Relaxed structures: CrTiNbN3

Biaxial strain was applied to CrTiNbN3 in the (11-20) plane. Positive strain is tensile. The atoms and the rest of the lattice relaxed, so that the only stress is the imposed one.

CrTiNbN3 (P3m1), -2% biaxial strain in the (11-20) plane, spin-polarized, relaxed in PBEsol (VASP):
{"group": "Cm", "cell": {"a": 5.102, "b": 3.05, "c": 7.079, "beta": 90.0}, "sites": [["Cr", "2a", 0.498, 0.5, 0.9948], ["N", "2a", 0.0018, 0, 0.5122], ["N", "2a", 0.1664, 0.5, 0.8422], ["N", "2a", 0.3321, 0, 0.1456], ["Nb", "2a", 0.1672, 0.5, 0.3298], ["Ti", "2a", 0.3344, 0, 0.6754]]}

CrTiNbN3 (P3m1), -1% biaxial strain in the (11-20) plane, spin-polarized, relaxed in PBEsol (VASP):
{"group": "Cm", "cell": {"a": 5.154, "b": 3.027, "c": 7.152, "beta": 90.0}, "sites": [["Cr", "2a", 0.499, 0.5, 0.9943], ["N", "2a", 0.001, 0, 0.5124], ["N", "2a", 0.1665, 0.5, 0.8419], ["N", "2a", 0.3327, 0, 0.1462], ["Nb", "2a", 0.167, 0.5, 0.3305], ["Ti", "2a", 0.3339, 0, 0.6748]]}

CrTiNbN3 (P3m1), +1% biaxial strain in the (11-20) plane, spin-polarized, relaxed in PBEsol (VASP):
{"group": "Cm", "cell": {"a": 5.258, "b": 2.985, "c": 7.296, "beta": 90.0}, "sites": [["Cr", "2a", 0.4987, 0.5, 0.0066], ["N", "2a", 0.001, 0, 0.4873], ["N", "2a", 0.1658, 0.5, 0.8525], ["N", "2a", 0.3332, 0, 0.1587], ["Nb", "2a", 0.3333, 0, 0.6683], ["Ti", "2a", 0.168, 0.5, 0.3266]]}

CrTiNbN3 (P3m1), +2% biaxial strain in the (11-20) plane, spin-polarized, relaxed in PBEsol (VASP):
{"group": "Cm", "cell": {"a": 5.31, "b": 2.964, "c": 7.368, "beta": 90.0}, "sites": [["Cr", "2a", 0.4973, 0.5, 0.007], ["N", "2a", 0.0023, 0, 0.4872], ["N", "2a", 0.1647, 0.5, 0.8518], ["N", "2a", 0.3329, 0, 0.159], ["Nb", "2a", 0.3335, 0, 0.6677], ["Ti", "2a", 0.1693, 0.5, 0.3273]]}

CrTiNbN3 (P3m1), +2% biaxial strain in the (11-20) plane, other dimensions held, spin-polarized, relaxed in PBEsol (VASP):
{"group": "Cm", "cell": {"a": 5.31, "b": 3.006, "c": 7.368, "beta": 90.0}, "sites": [["Cr", "2a", 0.4983, 0.5, 0.0071], ["N", "2a", 0.0014, 0, 0.4876], ["N", "2a", 0.1654, 0.5, 0.8508], ["N", "2a", 0.333, 0, 0.159], ["Nb", "2a", 0.3332, 0, 0.6673], ["Ti", "2a", 0.1687, 0.5, 0.3282]]}
